Relaxed structures: Sb2O3

In Sb2O3, every Sb atom was replaced by P or As. Each began in the structure of Sb2O3, and the atoms and the lattice relaxed within its symmetry.

P2O3 (Pccn), unstable to distortion according to a learned potential, relaxed in PBEsol (Quantum ESPRESSO) (doubtful):
{"group": "Pccn", "cell": {"a": 4.584, "b": 13.095, "c": 5.006}, "sites": [["O", "4c", 0.25, 0.25, 0.3889], ["O", "8e", 0.1926, 0.0861, 0.1158], ["P", "8e", 0.0805, 0.1408, 0.8378]]}
